Relaxed structures: HfB2

In HfB2, one Hf atom in 18 was replaced by Mg or Sn. All runs used one cell of 54 atoms, in which the atoms and the lattice relaxed.

Mg substituting for Hf in HfB2 (P-3m1), 1 in 18, relaxed in r2SCAN:
{"group": "R-3m", "cell": {"a": 9.397, "c": 20.901}, "sites": [["B", "18h", 0.1105, 0.2211, 0.083], ["B", "18h", 0.1106, 0.5553, 0.4167], ["B", "18h", 0.1106, 0.2211, 0.9168], ["B", "18h", 0.1108, 0.5554, 0.2497], ["B", "18h", 0.1109, 0.5554, 0.9167], ["B", "18h", 0.111, 0.5555, 0.0832], ["Hf", "3b", 0, 0, 0.5], ["Hf", "6c", 0, 0, 0.1674], ["Hf", "6c", 0, 0, 0.3332], ["Hf", "18f", 0, 0.3315, 0], ["Hf", "18g", 0, 0.3336, 0.5], ["Mg", "3a", 0, 0, 0]]}

Mg substituting for Hf in HfB2 (P-3m1), 1 in 18, relaxed in PBEsol:
{"group": "R-3m", "cell": {"a": 9.371, "c": 20.704}, "sites": [["B", "18h", 0.1106, 0.5553, 0.4167], ["B", "18h", 0.1106, 0.2213, 0.0831], ["B", "18h", 0.1107, 0.2213, 0.9167], ["B", "18h", 0.1108, 0.5554, 0.2498], ["B", "18h", 0.1109, 0.5554, 0.9167], ["B", "18h", 0.111, 0.5555, 0.0832], ["Hf", "3b", 0, 0, 0.5], ["Hf", "6c", 0, 0, 0.1674], ["Hf", "6c", 0, 0, 0.3332], ["Hf", "18f", 0, 0.3316, 0], ["Hf", "18g", 0, 0.3336, 0.5], ["Mg", "3a", 0, 0, 0]]}

Mg substituting for Hf in HfB2 (P-3m1), 1 in 18, relaxed in HSE06:
{"group": "R-3m", "cell": {"a": 9.395, "c": 20.877}, "sites": [["B", "18h", 0.1106, 0.5553, 0.4167], ["B", "18h", 0.1106, 0.2212, 0.083], ["B", "18h", 0.1106, 0.2213, 0.9168], ["B", "18h", 0.1108, 0.5554, 0.2497], ["B", "18h", 0.1109, 0.5554, 0.9167], ["B", "18h", 0.111, 0.5555, 0.0832], ["Hf", "3b", 0, 0, 0.5], ["Hf", "6c", 0, 0, 0.1675], ["Hf", "6c", 0, 0, 0.3332], ["Hf", "18f", 0, 0.3313, 0], ["Hf", "18g", 0, 0.3337, 0.5], ["Mg", "3a", 0, 0, 0]]}

Sn substituting for Hf in HfB2 (P-3m1), 1 in 18, relaxed in r2SCAN:
{"group": "R-3m", "cell": {"a": 9.388, "c": 21.104}, "sites": [["B", "18h", 0.1096, 0.5548, 0.7528], ["B", "18h", 0.1097, 0.5548, 0.5804], ["B", "18h", 0.1106, 0.5553, 0.9172], ["B", "18h", 0.1108, 0.5554, 0.4166], ["B", "18h", 0.111, 0.222, 0.5835], ["B", "18h", 0.1111, 0.2222, 0.4166], ["Hf", "3b", 0, 0, 0.5], ["Hf", "6c", 0, 0, 0.1684], ["Hf", "6c", 0, 0, 0.3333], ["Hf", "18f", 0, 0.3309, 0], ["Hf", "18g", 0, 0.3326, 0.5], ["Sn", "3a", 0, 0, 0]]}

Sn substituting for Hf in HfB2 (P-3m1), 1 in 18, relaxed in PBEsol:
{"group": "R-3m", "cell": {"a": 9.363, "c": 20.898}, "sites": [["B", "18h", 0.1096, 0.5548, 0.7528], ["B", "18h", 0.1096, 0.5548, 0.5803], ["B", "18h", 0.1106, 0.5553, 0.9172], ["B", "18h", 0.1108, 0.5554, 0.4165], ["B", "18h", 0.111, 0.222, 0.5835], ["B", "18h", 0.1111, 0.2221, 0.4166], ["Hf", "3b", 0, 0, 0.5], ["Hf", "6c", 0, 0, 0.1684], ["Hf", "6c", 0, 0, 0.3333], ["Hf", "18f", 0, 0.3311, 0], ["Hf", "18g", 0, 0.3326, 0.5], ["Sn", "3a", 0, 0, 0]]}

Sn substituting for Hf in HfB2 (P-3m1), 1 in 18, relaxed in HSE06:
{"group": "R-3m", "cell": {"a": 9.387, "c": 21.061}, "sites": [["B", "18h", 0.1097, 0.5548, 0.7527], ["B", "18h", 0.1097, 0.5549, 0.5805], ["B", "18h", 0.1107, 0.5553, 0.9173], ["B", "18h", 0.1108, 0.5554, 0.4166], ["B", "18h", 0.111, 0.2221, 0.5835], ["B", "18h", 0.1111, 0.2221, 0.4167], ["Hf", "3b", 0, 0, 0.5], ["Hf", "6c", 0, 0, 0.1684], ["Hf", "6c", 0, 0, 0.3333], ["Hf", "18f", 0, 0.3309, 0], ["Hf", "18g", 0, 0.3327, 0.5], ["Sn", "3a", 0, 0, 0]]}
